GaAl6NP6 (Cm)

The starting structure is that of AlP (F-43m), with 1/7 of the P replaced by N and 1/7 of the Al replaced by Ga in one ordered arrangement.

How was it computed?
Structure relaxed by r2SCAN in the program VASP. Also run on that structure: the hybrid HSE06 (VASP). Relaxed separately: PBEsol (VASP).

Computing times, on virtual CPUs of a shared Intel Xeon server
Method | k-points | One run
r2SCAN (VASP) | 7×7×3 | 5.1 min on 6 CPUs
PBEsol (VASP) | 7×7×3 | 3.4 min on 2 CPUs
r2SCAN+D3(BJ) (VASP) | 7×7×3 | 13 min on 2 CPUs
mTASK (VASP) | 7×7×3 | 12 min on 2 CPUs
HSE06 (VASP) | 4×4×2 | 9.5 min on 16 CPUs
One run is the wall time to compute the 14-atom cell from scratch, at fixed geometry with those k-points, plus any analysis of its bands, orbitals and charges, which differs between methods.

The formation energy's elemental references include orthorhombic P.

Where are the atoms?
The crystal is monoclinic (Cm). Its primitive cell in POSCAR format:
GaAl6NP6
1.0
0 -3.7575 0
-8.1187 1.8788 -0.0187
3.399 0 -8.5482
N Al P Ga
1 6 6 1
Direct
0.0019 0.0039 0.25
0.0021 0.0042 0.0405
0.5658 0.1315 0.7233
0.1206 0.2413 0.4047
0.7218 0.4435 0.1494
0.8549 0.7099 0.564
0.448 0.8961 0.2744
0.5719 0.1439 0.9836
0.136 0.272 0.673
0.705 0.4099 0.3914
0.2969 0.5938 0.108
0.8635 0.727 0.8248
0.4281 0.8561 0.5176
0.2835 0.5671 0.8454

What does the calculation predict?
Band gap (eV): r2SCAN gives 1.30, HSE06 gives 1.69, PBEsol gives 0.87
Formation energy (eV/atom): r2SCAN gives −0.735, PBEsol gives −0.585
Volume per atom (Å³): r2SCAN gives 18.64, PBEsol gives 18.60
Harmonic-mean electron mass (m_e): r2SCAN gives 0.564

In r2SCAN the gap is indirect; the valence edge is mainly P p. The tight-binding model GFN1-xTB disagrees on the volume per atom, giving 20.13 Å³.

What is known of its stability?
At 0 K, the machine-learned potential MACE-MPA-0 finds no imaginary vibration in a supercell of 28 atoms.